Relaxed structures: SrFeO3

In SrFeO3, a fraction x of the Fe atoms was replaced by Hf. Every composition used one cell of 10 atoms with 2 of these sites, and the atoms and the lattice relaxed.

SrFeO3 (Pm-3m), spin-polarized, relaxed in PBE (GPAW):
{"group": "Pm-3m", "cell": {"a": 3.861}, "sites": [["Fe", "1b", 0.5, 0.5, 0.5], ["O", "3c", 0, 0.5, 0.5], ["Sr", "1a", 0, 0, 0]]}

SrHfO3 (Pm-3m), relaxed in PBE (GPAW):
{"group": "Pm-3m", "cell": {"a": 4.156}, "sites": [["Hf", "1b", 0.5, 0.5, 0.5], ["O", "3c", 0, 0.5, 0.5], ["Sr", "1a", 0, 0, 0]]}
